Crystal record: Cs2UO2Br4 (C2/m)

The starting structure is that of Cs2UO2Cl4 (C2/m), with Cl replaced by Br.

Method
Our DFT code relaxed the cell in PBEsol, with our DFT code's soft PAW datasets, plane waves to 420 eV, Gaussian smearing of 0.02 eV. That geometry also served for the hybrid HSE06 (our DFT code) and PBEsol+U (VASP; U = 4 eV on U f).

Computing times, on virtual CPUs of a shared AMD EPYC server
Method | k-points | One run
PBEsol (our DFT code) | 4×4×5 | 40 s on 1 CPU
PBEsol+U (VASP) | 4×4×5 | not given
r2SCAN (our DFT code) | 4×4×5 | 45 s on 1 CPU
TPSSh (VASP) | 2×2×3 | not given
HSE06 (our DFT code) | 2×2×3 | 2.6 min on 1 CPU
HSE06+BSE (VASP) | 4×4×5 | not given
One run is the wall time to compute the 9-atom cell from scratch, at fixed geometry with those k-points, plus any analysis of its bands, orbitals and charges, which differs between methods. The time of a method with +BSE in its name includes its semilocal bands and screening, but not the run whose gap it borrows.

The formation energy's elemental references include the Br2 molecule. Spin-orbit coupling is left out of the properties listed below, though it is strong in a 5f shell. Spin-orbit coupling splits 5f bands by about 1 eV, so the gaps, masses and densities of states of a method without it are rough.

Structure
The crystal is monoclinic (C2/m). Its primitive cell in fractional coordinates:
a, b, c = 7.307, 7.307, 6.074 Å; α, β, γ = 100.77°, 100.77°, 66.06°
O 0.1182 0.1182 0.2337
O 0.8818 0.8818 0.7663
Br 0.6437 0.155 0.2028
Br 0.845 0.3563 0.7972
Br 0.3563 0.845 0.7972
Br 0.155 0.6437 0.2028
Cs 0.6701 0.6701 0.3275
Cs 0.3299 0.3299 0.6725
U 0 0 0

Properties
Property | Method and value
Band gap (eV) | PBEsol gives 1.85, HSE06 gives 3.36, PBEsol+U gives 2.68
Formation energy (eV/atom) | PBEsol gives −2.154
Volume per atom (Å³) | PBEsol gives 32.10
Mean static permittivity | PBEsol gives 7.2

In PBEsol the gap is nearly direct; the valence edge is mainly Br p; the conduction edge is mainly U f. BEEF-vdW in the program VASP disagrees on the volume per atom, giving 36.34 Å³. The machine-learned potential MACE-MPA-0 disagrees on the volume per atom, giving 36.12 Å³.

Stability
At 0 K, PBEsol finds no imaginary vibration at the zone centre, though the machine-learned potential MACE-MPA-0 finds almost no stiffness against one strain.